Relaxed structures: MoSi2

Biaxial strain was applied to MoSi2 in the (0001) plane. Positive strain is tensile. The atoms and the rest of the lattice relaxed, so that the only stress is the imposed one.

MoSi2 (P6222), +1.2% biaxial strain in the (0001) plane, relaxed in PBEsol (GPAW):
{"group": "P6_222", "cell": {"a": 4.635, "c": 6.529}, "sites": [["Mo", "3d", 0, 0.5, "1/6"], ["Si", "6j", 0.1641, 0.3282, 0.5]]}

MoSi2 (P6222), +2.4% biaxial strain in the (0001) plane, relaxed in PBEsol (GPAW):
{"group": "P6_222", "cell": {"a": 4.69, "c": 6.486}, "sites": [["Mo", "3d", 0, 0.5, "1/6"], ["Si", "6j", 0.164, 0.328, 0.5]]}

MoSi2 (P6222), +3.6% biaxial strain in the (0001) plane, relaxed in PBEsol (GPAW):
{"group": "P6_222", "cell": {"a": 4.745, "c": 6.445}, "sites": [["Mo", "3d", 0, 0.5, "1/6"], ["Si", "6j", 0.1639, 0.3278, 0.5]]}

MoSi2 (P6222), +3.6% biaxial strain in the (0001) plane, other dimensions held, relaxed in PBEsol (GPAW):
{"group": "P6_222", "cell": {"a": 4.745, "c": 6.574}, "sites": [["Mo", "3d", 0, 0.5, "1/6"], ["Si", "6j", 0.1642, 0.3284, 0.5]]}
